Relaxed structures: Hf3RhCo2

One point defect at a time was put into Hf3RhCo2: Co vacancy; Co-on-Hf antisite (8-fold site). The perfect cell has 24 atoms. Its lattice was held, and the atoms relaxed.

Hf3RhCo2 (P4/mmm), spin-polarized, relaxed in r2SCAN+rVV10:
{"group": "P4/mmm", "cell": {"a": 3.197, "c": 9.514}, "sites": [["Co", "2h", 0.5, 0.5, 0.1671], ["Hf", "1a", 0, 0, 0], ["Hf", "2g", 0, 0, 0.3276], ["Rh", "1d", 0.5, 0.5, 0.5]]}

A neutral Co vacancy in Hf3RhCo2 (P4/mmm), 24-atom cell, spin-polarized, relaxed in r2SCAN:
{"group": "I4mm", "cell": {"a": 6.417, "c": 19.092}, "sites": [["Co", "2a", 0, 0, 0.3348], ["Co", "2a", 0, 0, 0.6661], ["Co", "2a", 0, 0, 0.8317], ["Co", "4b", 0, 0.5, 0.1661], ["Co", "4b", 0, 0.5, 0.3332], ["Hf", "8c", 0.2467, 0.2467, 0.0876], ["Hf", "8c", 0.247, 0.247, 0.2488], ["Hf", "8c", 0.2497, 0.2497, 0.9137], ["Rh", "2a", 0, 0, 0.5031], ["Rh", "2a", 0, 0, 0.9981], ["Rh", "4b", 0, 0.5, 0.4996]]}

A neutral Co vacancy in Hf3RhCo2 (P4/mmm), 24-atom cell, spin-polarized, relaxed in PBEsol:
{"group": "I4mm", "cell": {"a": 6.248, "c": 19.26}, "sites": [["Co", "2a", 0, 0, 0.3336], ["Co", "2a", 0, 0, 0.6669], ["Co", "2a", 0, 0, 0.8303], ["Co", "4b", 0, 0.5, 0.1681], ["Co", "4b", 0, 0.5, 0.3318], ["Hf", "8c", 0.2476, 0.2476, 0.249], ["Hf", "8c", 0.248, 0.248, 0.0894], ["Hf", "8c", 0.2499, 0.2499, 0.9115], ["Rh", "2a", 0, 0, 0.502], ["Rh", "2a", 0, 0, 0.9997], ["Rh", "4b", 0, 0.5, 0.4999]]}

A neutral Co vacancy in Hf3RhCo2 (P4/mmm), 24-atom cell, spin-polarized, relaxed in r2SCAN+rVV10:
{"group": "I4mm", "cell": {"a": 6.394, "c": 19.028}, "sites": [["Co", "2a", 0, 0, 0.3349], ["Co", "2a", 0, 0, 0.6662], ["Co", "2a", 0, 0, 0.8315], ["Co", "4b", 0, 0.5, 0.1661], ["Co", "4b", 0, 0.5, 0.3331], ["Hf", "8c", 0.2466, 0.2466, 0.0877], ["Hf", "8c", 0.2468, 0.2468, 0.2487], ["Hf", "8c", 0.2497, 0.2497, 0.9137], ["Rh", "2a", 0, 0, 0.503], ["Rh", "2a", 0, 0, 0.9981], ["Rh", "4b", 0, 0.5, 0.4997]]}

A neutral Co-on-Hf antisite (8-fold site) in Hf3RhCo2 (P4/mmm), 24-atom cell, spin-polarized, relaxed in r2SCAN:
{"group": "I4/mmm", "cell": {"a": 6.417, "c": 19.092}, "sites": [["Co", "2a", 0, 0, 0], ["Co", "16m", 0.2468, 0.2468, 0.4172], ["Hf", "2b", 0, 0, 0.5], ["Hf", "4c", 0, 0.5, 0], ["Hf", "4e", 0, 0, 0.1554], ["Hf", "4e", 0, 0, 0.3352], ["Hf", "8g", 0, 0.5, 0.1638], ["Rh", "8f", 0.25, 0.25, 0.25]]}

A neutral Co-on-Hf antisite (8-fold site) in Hf3RhCo2 (P4/mmm), 24-atom cell, spin-polarized, relaxed in PBEsol:
{"group": "I4/mmm", "cell": {"a": 6.248, "c": 19.26}, "sites": [["Co", "2a", 0, 0, 0], ["Co", "16m", 0.2392, 0.2392, 0.4178], ["Hf", "2b", 0, 0, 0.5], ["Hf", "4c", 0, 0.5, 0], ["Hf", "4e", 0, 0, 0.1447], ["Hf", "4e", 0, 0, 0.3347], ["Hf", "8g", 0, 0.5, 0.1617], ["Rh", "8f", 0.25, 0.25, 0.25]]}

A neutral Co-on-Hf antisite (8-fold site) in Hf3RhCo2 (P4/mmm), 24-atom cell, spin-polarized, relaxed in r2SCAN+rVV10:
{"group": "I4/mmm", "cell": {"a": 6.394, "c": 19.028}, "sites": [["Co", "2a", 0, 0, 0], ["Co", "16m", 0.247, 0.247, 0.4173], ["Hf", "2b", 0, 0, 0.5], ["Hf", "4c", 0, 0.5, 0], ["Hf", "4e", 0, 0, 0.1555], ["Hf", "4e", 0, 0, 0.3353], ["Hf", "8g", 0, 0.5, 0.1638], ["Rh", "8f", 0.25, 0.25, 0.25]]}
